Relaxed structures: Nb3Mo3Al2

The amount of Ge in Nb3Mo3Al2 was varied, by putting it in place of one Al atom (site 1 of 2) in cells of 32 and 16 atoms. In each cell the atoms and the lattice relaxed.

Nb3Mo3Al2 (Pmm2), relaxed in LDA (Quantum ESPRESSO):
{"group": "Pmm2", "cell": {"a": 4.993, "b": 4.993, "c": 4.992}, "sites": [["Al", "1a", 0, 0, 0.9963], ["Al", "1d", 0.5, 0.5, 0.5021], ["Mo", "1c", 0.5, 0, 0.7489], ["Mo", "2g", 0, 0.2504, 0.5009], ["Nb", "1c", 0.5, 0, 0.2524], ["Nb", "2f", 0.2477, 0.5, 0.9992]]}

Nb3Mo3Al2 (Pmm2), relaxed in SCAN (VASP):
{"group": "Pmm2", "cell": {"a": 5.049, "b": 5.056, "c": 5.042}, "sites": [["Al", "1a", 0, 0, 0.9953], ["Al", "1d", 0.5, 0.5, 0.5023], ["Mo", "1c", 0.5, 0, 0.7493], ["Mo", "2g", 0, 0.2516, 0.5006], ["Nb", "1c", 0.5, 0, 0.2529], ["Nb", "2f", 0.2468, 0.5, 0.9995]]}

Ge substituting for Al (site 1 of 2) in Nb3Mo3Al2 (Pmm2), 12.5% Ge, relaxed in PBEsol (VASP):
{"group": "Imm2", "cell": {"a": 10.052, "b": 10.059, "c": 10.044}, "sites": [["Al", "2a", 0, 0, 0.5017], ["Al", "2b", 0, 0.5, 0.0015], ["Al", "2b", 0, 0.5, 0.5013], ["Al", "8e", 0.2499, 0.25, 0.7492], ["Ge", "2a", 0, 0, 0.001], ["Mo", "4c", 0.2494, 0.5, 0.1251], ["Mo", "4c", 0.25, 0, 0.126], ["Mo", "4d", 0, 0.1253, 0.2495], ["Mo", "4d", 0, 0.1255, 0.7494], ["Mo", "4d", 0, 0.3747, 0.2497], ["Mo", "4d", 0, 0.375, 0.7491], ["Nb", "4c", 0.2494, 0, 0.8738], ["Nb", "4c", 0.2495, 0.5, 0.8744], ["Nb", "8e", 0.1239, 0.2496, 0.5003], ["Nb", "8e", 0.1239, 0.2485, 0.0006]]}

Ge substituting for Al (site 1 of 2) in Nb3Mo3Al2 (Pmm2), 25% Ge, relaxed in PBEsol (VASP):
{"group": "Fmm2", "cell": {"a": 10.034, "b": 10.051, "c": 10.047}, "sites": [["Al", "4a", 0, 0, 0.5013], ["Al", "8b", 0.25, 0.25, 0.2493], ["Ge", "4a", 0, 0, 0.001], ["Mo", "8c", 0, 0.1253, 0.2499], ["Mo", "8c", 0, 0.1254, 0.7489], ["Mo", "8d", 0.2499, 0, 0.6256], ["Nb", "8d", 0.2496, 0, 0.8742], ["Nb", "16e", 0.1242, 0.2491, 0.0005]]}

Ge substituting for Al (site 1 of 2) in Nb3Mo3Al2 (Pmm2), 25% Ge, relaxed in LDA (Quantum ESPRESSO):
{"group": "Fmm2", "cell": {"a": 9.961, "b": 9.981, "c": 9.977}, "sites": [["Al", "4a", 0, 0, 0.5013], ["Al", "8b", 0.25, 0.25, 0.2493], ["Ge", "4a", 0, 0, 0.0011], ["Mo", "8c", 0, 0.1252, 0.2499], ["Mo", "8c", 0, 0.1253, 0.7488], ["Mo", "8d", 0.2499, 0, 0.6257], ["Nb", "8d", 0.2496, 0, 0.8741], ["Nb", "16e", 0.1242, 0.2491, 0.0005]]}

Ge substituting for Al (site 1 of 2) in Nb3Mo3Al2 (Pmm2), 25% Ge, relaxed in SCAN (VASP):
{"group": "Fmm2", "cell": {"a": 10.069, "b": 10.091, "c": 10.08}, "sites": [["Al", "4a", 0, 0, 0.5016], ["Al", "8b", 0.25, 0.25, 0.2494], ["Ge", "4a", 0, 0, 0.0004], ["Mo", "8c", 0, 0.1255, 0.2496], ["Mo", "8c", 0, 0.1257, 0.7493], ["Mo", "8d", 0.25, 0, 0.1253], ["Nb", "8d", 0.2495, 0, 0.8741], ["Nb", "16e", 0.1241, 0.2487, 0.0006]]}
